Relaxed structures: Hg2ZnS2Se

In Hg2ZnS2Se, every Zn atom was replaced by Be, Mg or Pb. Each began in the structure of Hg2ZnS2Se, and the atoms and the lattice relaxed within its symmetry.

Hg2BeS2Se (I-4m2), relaxed in PBEsol (VASP):
{"group": "I-4m2", "cell": {"a": 3.875, "c": 17.671}, "sites": [["Be", "2a", 0, 0, 0], ["Hg", "4e", 0, 0, 0.3499], ["S", "4f", 0, 0.5, 0.0576], ["Se", "2d", 0, 0.5, 0.75]]}
